Relaxed structures: ScGa2Al3N6

One point defect at a time was put into ScGa2Al3N6: Al vacancy (site 1 of 3); Ga vacancy (site 1 of 2). The perfect cell has 36 atoms. Its lattice was held, and the atoms relaxed.

ScGa2Al3N6 (Cm), relaxed in PBEsol:
{"group": "Cm", "cell": {"a": 11.607, "b": 3.198, "c": 7.571, "beta": 104.19}, "sites": [["Al", "2a", 0.0579, 0.5, 0.1136], ["Al", "2a", 0.223, 0, 0.4357], ["Al", "2a", 0.2808, 0, 0.0603], ["Ga", "2a", 0.3885, 0.5, 0.7829], ["Ga", "2a", 0.4424, 0.5, 0.3825], ["N", "2a", 0.0965, 0, 0.5492], ["N", "2a", 0.1523, 0, 0.1799], ["N", "2a", 0.2679, 0.5, 0.9228], ["N", "2a", 0.3139, 0.5, 0.5148], ["N", "2a", 0.4291, 0, 0.2325], ["N", "2a", 0.4834, 0, 0.8593], ["Sc", "2a", 0.1143, 0.5, 0.7167]]}

A neutral Al vacancy (site 1 of 3) in ScGa2Al3N6 (Cm), 36-atom cell, spin-polarized, relaxed in PBEsol:
35
Lattice="-5.8033 -4.7969 -0.0429 5.8033 -4.7969 0.0429 -1.9108 0 7.3262" pbc="T T T"
Al -2.663 -4.808 0.449
Al 3.14 -3.187 0.492
Al 0.442 -8.02 0.824
Al 0.442 -4.772 0.824
Al 0.495 -1.599 0.813
N -4.374 -4.795 1.291
N 1.429 -3.199 1.334
N 1.211 -6.396 1.422
N -1.276 -7.994 1.705
N -1.276 -4.797 1.705
N -1.102 -1.599 1.831
Ga -1.392 -6.396 2.799
Ga 4.382 -4.774 2.838
Ga -1.421 -3.221 2.795
Al 1.785 -6.396 3.215
Al -4.052 -4.792 3.17
Al 1.751 -3.202 3.213
N -3.137 -3.198 3.75
N -3.152 -6.396 3.762
N 2.666 -4.797 3.793
N 0.082 -6.396 4.014
N -5.739 -4.784 3.981
N 0.064 -3.21 4.024
Sc -0.017 -1.599 5.246
Sc -0.055 -7.982 5.261
Sc -0.055 -4.81 5.261
Ga -2.794 -6.396 5.737
Ga -2.781 -3.184 5.729
Ga 3.022 -4.811 5.772
N -1.837 -7.993 6.292
N -1.837 -4.799 6.292
N -1.815 -1.599 6.285
N -4.439 -3.366 6.633
N -4.46 -6.396 6.75
N 1.364 -4.629 6.676

A neutral Ga vacancy (site 1 of 2) in ScGa2Al3N6 (Cm), 36-atom cell, spin-polarized, relaxed in PBEsol:
35
Lattice="-5.8033 -4.7969 -0.0429 5.8033 -4.7969 0.0429 -1.9108 0 7.3262" pbc="T T T"
Al -2.662 -4.797 0.424
Al 3.178 -6.43 0.473
Al 3.178 -3.164 0.473
Al 0.488 -4.797 0.819
Al 0.45 -8.005 0.866
Al 0.45 -1.589 0.866
N 1.435 -6.411 1.326
N -4.376 -4.797 1.298
N 1.435 -3.183 1.326
N -1.253 -7.975 1.715
N -1.245 -4.797 1.682
N -1.253 -1.619 1.715
Ga -1.381 -6.379 2.806
Ga 4.413 -4.797 2.823
Ga -1.381 -3.215 2.806
Al 1.749 -6.44 3.205
Al -4.041 -4.797 3.17
Al 1.749 -3.153 3.205
N 2.616 -4.797 3.53
N -3.129 -6.381 3.748
N -3.129 -3.213 3.748
N 0.082 -6.411 4.045
N -5.729 -4.797 3.973
N 0.082 -3.183 4.045
Sc -0.112 -8.016 5.266
Sc 0.031 -4.797 5.265
Sc -0.112 -1.577 5.266
Ga -2.827 -6.377 5.714
Ga -2.827 -3.217 5.714
N -1.808 -4.797 6.269
N -1.812 -7.846 6.368
N -1.812 -1.748 6.368
N -4.488 -6.376 6.724
N -4.488 -3.218 6.724
N 1.254 -4.797 6.904
